Computed properties of In2GaAl2As5 (C2/m)

In2GaAl2As5 was built from In3Al2P5 (C2/m; itself made from InP by substitution) by replacing P by As, then replacing 33.3% of the In by Ga in an ordered pattern.

VASP relaxed the cell in r2SCAN, with PBE PAW potentials (Al, Ga_d, As, In_d), a 450 eV cutoff, Gaussian smearing of 0.1 eV. That geometry also served for the hybrid HSE06 (VASP).

Computing times, on virtual CPUs of a shared Intel Xeon server
Method | k-points | One run
r2SCAN (VASP) | 8×8×8 | not given
r2SCAN (GPAW) | 8×8×8 | 20 min on 8 CPUs
v2-sregTM (VASP) | 8×8×8 | not given
HSE06 (VASP) | 8×8×8 | not given
One run is the wall time to compute the 10-atom cell from scratch, at fixed geometry with those k-points, plus any analysis of its bands, orbitals and charges, which differs between methods. HSE06 (VASP) takes its exact exchange from every second k-point along each axis.

A machine-learned potential finds that this structure, once disturbed, distorts and gains at least 29 meV per atom. HSE06 tends to make a metal's bands too wide and its moments too large, so a GGA is often nearer to measurement. The density of states is a broadened average over interpolated bands, and can be 20% or more from the value at the Fermi level itself. The k-mesh alone can make changes of about 3% in the density of states, so its trend here is hardly resolved.

The crystal is monoclinic (C2/m). Its primitive cell in JSON:
{"lattice_angstrom": [[-3.8609, 0.0, 0.0], [1.9305, 6.4056, 0.0056], [1.9305, 1.6336, -8.2052]], "species": ["Al", "Al", "As", "As", "As", "As", "As", "Ga", "In", "In"], "fractional": [[0.8078, 0.4178, 0.1979], [0.1922, 0.5822, 0.8021], [0.2033, 0.1299, 0.2767], [0.0, 0.5, 0.5], [0.7967, 0.8701, 0.7233], [0.6105, 0.3112, 0.9097], [0.3895, 0.6888, 0.0903], [0.0, 0.0, 0.0], [0.6027, 0.8131, 0.3924], [0.3973, 0.1869, 0.6076]]}

At 0 K, the machine-learned potential PET-MAD-S 1.6 finds it unstable, with imaginary vibration in a supercell of 40 atoms (down to 28i cm⁻¹).

Property | Method and value
Formation energy (eV/atom) | r2SCAN gives −0.155
Volume per atom (Å³) | r2SCAN gives 20.30
Density of states within 0.4 eV of E_F (states/eV per atom) | r2SCAN gives 0.43, HSE06 gives 0.38

It has no band gap in r2SCAN, and the states at the Fermi level are mainly As p. It has none in HSE06 either. The tight-binding model GFN1-xTB has no result, as it failed a test of convergence.